Relaxed structures: LaPt3B

One point defect at a time was put into LaPt3B: Pt vacancy (12-fold site); B-on-Pt antisite (12-fold site). The perfect cell has 30 atoms. Its lattice was held, and the atoms relaxed.

LaPt3B (Pm), relaxed in r2SCAN:
{"group": "Pm", "cell": {"a": 4.042, "b": 4.042, "c": 5.135, "beta": 90.0}, "sites": [["B", "1b", 0.4999, 0.5, 0.3022], ["La", "1a", 0.0001, 0, 0.0007], ["Pt", "1a", 0.5001, 0, 0.4858], ["Pt", "1b", 0.5, 0.5, 0.8885], ["Pt", "1b", 0, 0.5, 0.4859]]}

LaPt3B (Pm), relaxed in PBEsol:
{"group": "Pm", "cell": {"a": 4.009, "b": 4.009, "c": 5.087, "beta": 90.0}, "sites": [["B", "1a", 0.4999, 0, 0.301], ["La", "1b", 0, 0.5, 0.0022], ["Pt", "1a", 0.5, 0, 0.886], ["Pt", "1a", 0, 0, 0.4869], ["Pt", "1b", 0.5001, 0.5, 0.4869]]}

A neutral Pt vacancy (12-fold site) in LaPt3B (Pm), 30-atom cell, relaxed in r2SCAN:
29
Lattice="4.0415 4.0415 -5.1349 4.0415 -4.0415 -5.1349 -8.0831 4.0415 -5.1349" pbc="T T T"
La 0.019 4.042 -15.336
Pt 0.019 1.951 -12.744
Pt -1.981 4.042 -12.74
B 2.026 1.9 -11.843
B -2.02 2.01 -11.793
B -2.02 6.073 -11.793
La 0.021 4.042 -10.381
La 4.063 0 -10.254
La -0.039 0 -10.199
Pt 2.018 2.047 -9.731
Pt -2.02 2.019 -9.647
Pt -2.02 6.064 -9.647
Pt 1.98 0 -7.657
Pt 4.039 -1.994 -7.63
Pt 4.039 1.994 -7.63
Pt -4.022 2.09 -7.609
Pt -0.015 2.09 -7.635
Pt -2.019 4.042 -7.647
Pt 2.114 4.042 -7.631
Pt -0.015 5.994 -7.635
B 2.015 -2.014 -6.687
B 2.015 2.014 -6.687
B -2.015 2.141 -6.708
La -0.014 0 -5.251
La 4.03 0 -5.161
Pt 2.021 -2.009 -4.553
Pt -2.024 1.994 -4.596
Pt 2.021 2.009 -4.553
Pt 1.927 0 -2.488

A neutral Pt vacancy (12-fold site) in LaPt3B (Pm), 30-atom cell, relaxed in PBEsol:
29
Lattice="4.0091 4.0091 -5.0868 4.0091 -4.0091 -5.0868 -8.0182 4.0091 -5.0868" pbc="T T T"
La 0.016 4.009 -15.211
Pt 0.013 1.941 -12.629
Pt -1.969 4.009 -12.626
B 2.011 1.904 -11.737
B -2.007 1.995 -11.67
B -2.007 6.023 -11.67
La 0.008 4.009 -10.269
La 4.028 0 -10.171
La -0.034 0 -10.123
Pt 2.002 2.03 -9.633
Pt -2.007 1.993 -9.536
Pt -2.007 6.026 -9.536
Pt 4.008 -1.978 -7.566
Pt 1.969 0 -7.593
Pt 4.008 1.978 -7.566
Pt -0.009 2.067 -7.572
Pt -2.003 4.009 -7.579
Pt 2.09 4.009 -7.567
Pt -0.009 5.951 -7.572
Pt -3.997 2.068 -7.543
B -1.998 2.105 -6.65
B 2.002 -1.996 -6.619
B 2.002 1.996 -6.619
La -0.008 0 -5.195
La 4.004 0 -5.114
Pt 2.008 -1.995 -4.498
Pt -2.007 1.98 -4.547
Pt 2.008 1.995 -4.498
Pt 1.918 0 -2.468

A neutral B-on-Pt antisite (12-fold site) in LaPt3B (Pm), 30-atom cell, relaxed in r2SCAN:
30
Lattice="4.0415 4.0415 -5.1349 4.0415 -4.0415 -5.1349 -8.0831 4.0415 -5.1349" pbc="T T T"
La 0.001 3.981 -15.286
B 1.991 3.036 -12.733
Pt -2.033 3.975 -12.674
B -2.049 5.993 -11.758
B -2.013 1.933 -11.735
Pt 2.005 2.04 -10.774
La 4.033 -0.033 -10.158
La -4.071 3.991 -10.204
La 0.043 4.01 -10.225
La -0.031 -0.034 -10.119
Pt -2.028 1.985 -9.595
Pt -2.022 5.985 -9.588
B -2.049 0.712 -7.61
Pt 4.004 1.935 -7.576
Pt -0.014 2.016 -7.557
Pt 2.056 3.941 -7.559
Pt -2.029 3.968 -7.57
Pt -4.075 5.915 -7.619
Pt 0.001 5.922 -7.606
Pt 4.023 -2.079 -7.532
Pt 1.994 -0.035 -7.547
Pt -4.041 2.008 -7.544
Pt -6.141 3.953 -7.54
B 1.989 -2.107 -6.609
B 1.99 1.957 -6.607
B -2.014 2.065 -6.516
La -0.045 -0.023 -5.098
Pt 2.011 -2.071 -4.48
Pt 1.998 1.964 -4.469
Pt -2.032 1.997 -4.401

A neutral B-on-Pt antisite (12-fold site) in LaPt3B (Pm), 30-atom cell, relaxed in PBEsol (doubtful: a reported test of magnetic order or of stability may not show what is said of it):
30
Lattice="4.0091 4.0091 -5.0868 4.0091 -4.0091 -5.0868 -8.0182 4.0091 -5.0868" pbc="T T T"
La -0.004 3.95 -15.177
Pt -2.01 3.947 -12.574
B 1.977 2.976 -12.49
B -1.997 1.924 -11.618
B -2.048 5.949 -11.643
Pt 1.989 1.984 -10.458
La 0.019 3.999 -10.171
La -4.028 3.966 -10.133
La -0.06 -0.06 -10.042
Pt -2.023 1.969 -9.489
Pt -2.027 5.949 -9.475
Pt 3.972 1.92 -7.557
Pt 3.997 -2.057 -7.484
Pt 1.981 -0.032 -7.517
B -2.032 0.689 -7.512
Pt -4.007 1.994 -7.485
Pt -0.009 2.004 -7.535
Pt -6.092 3.926 -7.489
Pt 2.043 3.908 -7.543
Pt -2.014 3.96 -7.479
Pt -4.015 5.873 -7.502
Pt -0.031 5.88 -7.506
B 1.972 -2.092 -6.566
B 1.985 1.944 -6.557
B -1.987 2.069 -6.452
La -0.035 0.001 -5.117
La 0.021 3.945 -5.015
Pt 2.002 -2.047 -4.448
Pt 2.007 1.94 -4.417
Pt -2.029 1.977 -4.352
